Relaxed structures: Tl3AsS3

In Tl3AsS3, every Tl atom was replaced by Al, Sb or Bi. Each began in the structure of Tl3AsS3, and the atoms and the lattice relaxed within its symmetry.

Sb3AsS3 (R3m), relaxed in PBEsol (VASP):
{"group": "R3m", "cell": {"a": 10.229, "c": 6.418}, "sites": [["As", "3a", 0, 0, 0.5704], ["S", "9b", 0.2186, 0.4373, 0.3868], ["Sb", "9b", 0.1889, 0.0944, 0.0981]]}

Bi3AsS3 (R3m), relaxed in PBEsol (VASP):
{"group": "R3m", "cell": {"a": 10.286, "c": 6.533}, "sites": [["As", "3a", 0, 0, 0.5725], ["Bi", "9b", 0.198, 0.099, 0.1042], ["S", "9b", 0.2184, 0.4368, 0.38]]}

Sb3AsS3 (R3m), held on the lattice of Tl3AsS3, relaxed in PBEsol (VASP):
{"group": "R3m", "cell": {"a": 9.446, "c": 6.972}, "sites": [["As", "3a", 0, 0, 0.5847], ["S", "9b", 0.2102, 0.4204, 0.3982], ["Sb", "9b", 0.2039, 0.1019, 0.0819]]}
